Relaxed structures: SrMgAgSn2

In SrMgAgSn2, a fraction x of the Ag atoms was replaced by Cd. Every composition used one cell of 10 atoms with 2 of these sites, and the atoms and the lattice relaxed.

SrMgAgSn2 (F222), relaxed in PBEsol (our DFT code):
{"group": "F222", "cell": {"a": 6.485, "b": 6.498, "c": 12.224}, "sites": [["Ag", "4d", 0.25, 0.25, 0.75], ["Mg", "4c", 0.25, 0.25, 0.25], ["Sn", "8g", 0, 0, 0.3851], ["Sr", "4a", 0, 0, 0]]}

SrMgAgSn2 (F222), relaxed in LDA (VASP):
{"group": "F222", "cell": {"a": 6.415, "b": 6.426, "c": 12.105}, "sites": [["Ag", "4d", 0.25, 0.25, 0.75], ["Mg", "4c", 0.25, 0.25, 0.25], ["Sn", "8g", 0, 0, 0.3847], ["Sr", "4a", 0, 0, 0]]}

SrMgAgSn2 (F222), relaxed in MS-PBEl (VASP):
{"group": "F222", "cell": {"a": 6.595, "b": 6.607, "c": 12.251}, "sites": [["Ag", "4d", 0.25, 0.25, 0.75], ["Mg", "4c", 0.25, 0.25, 0.25], ["Sn", "8g", 0, 0, 0.3838], ["Sr", "4a", 0, 0, 0]]}

Sr2Mg2CdAgSn4 (C222), relaxed in LDA (VASP):
{"group": "C222", "cell": {"a": 6.51, "b": 12.125, "c": 6.517}, "sites": [["Ag", "2b", 0, 0.5, 0], ["Cd", "2d", 0, 0, 0.5], ["Mg", "2a", 0, 0, 0], ["Mg", "2c", 0, 0.5, 0.5], ["Sn", "8l", 0.244, 0.3653, 0.2445], ["Sr", "4k", 0.25, 0.25, 0.7493]]}

Sr2Mg2CdAgSn4 (C222), relaxed in MS-PBEl (VASP):
{"group": "C222", "cell": {"a": 6.679, "b": 12.32, "c": 6.696}, "sites": [["Ag", "2b", 0, 0.5, 0], ["Cd", "2d", 0, 0, 0.5], ["Mg", "2a", 0, 0, 0], ["Mg", "2c", 0, 0.5, 0.5], ["Sn", "8l", 0.2442, 0.3656, 0.2449], ["Sr", "4k", 0.25, 0.25, 0.7497]]}

Sr2Mg2CdAgSn4 (C222), relaxed in r2SCAN (our DFT code):
{"group": "C222", "cell": {"a": 6.663, "b": 12.287, "c": 6.673}, "sites": [["Ag", "2b", 0, 0.5, 0], ["Cd", "2d", 0, 0, 0.5], ["Mg", "2a", 0, 0, 0], ["Mg", "2c", 0, 0.5, 0.5], ["Sn", "8l", 0.2448, 0.3655, 0.2456], ["Sr", "4k", 0.25, 0.25, 0.7506]]}

Sr2Mg2CdAgSn4 (C222), relaxed in HSE06 (our DFT code):
{"group": "C222", "cell": {"a": 6.681, "b": 12.291, "c": 6.688}, "sites": [["Ag", "2d", 0, 0, 0.5], ["Cd", "2b", 0, 0.5, 0], ["Mg", "2a", 0, 0, 0], ["Mg", "2c", 0, 0.5, 0.5], ["Sn", "8l", 0.245, 0.1349, 0.254], ["Sr", "4k", 0.25, 0.25, 0.7494]]}

SrMgCdSn2 (F222), relaxed in PBEsol (our DFT code):
{"group": "F222", "cell": {"a": 6.574, "b": 6.61, "c": 12.602}, "sites": [["Cd", "4c", 0.25, 0.25, 0.25], ["Mg", "4d", 0.25, 0.25, 0.75], ["Sn", "8g", 0, 0, 0.3866], ["Sr", "4a", 0, 0, 0]]}

SrMgCdSn2 (F222), relaxed in LDA (VASP):
{"group": "F222", "cell": {"a": 6.501, "b": 6.534, "c": 12.483}, "sites": [["Cd", "4c", 0.25, 0.25, 0.25], ["Mg", "4d", 0.25, 0.25, 0.75], ["Sn", "8g", 0, 0, 0.3865], ["Sr", "4a", 0, 0, 0]]}

SrMgCdSn2 (F222), relaxed in MS-PBEl (VASP):
{"group": "F222", "cell": {"a": 6.693, "b": 6.713, "c": 12.653}, "sites": [["Cd", "4c", 0.25, 0.25, 0.25], ["Mg", "4d", 0.25, 0.25, 0.75], ["Sn", "8g", 0, 0, 0.3856], ["Sr", "4a", 0, 0, 0]]}

SrMgCdSn2 (F222), relaxed in r2SCAN (our DFT code):
{"group": "F222", "cell": {"a": 6.724, "b": 6.733, "c": 12.441}, "sites": [["Cd", "4d", 0.25, 0.25, 0.75], ["Mg", "4c", 0.25, 0.25, 0.25], ["Sn", "8g", 0, 0, 0.3847], ["Sr", "4a", 0, 0, 0]]}
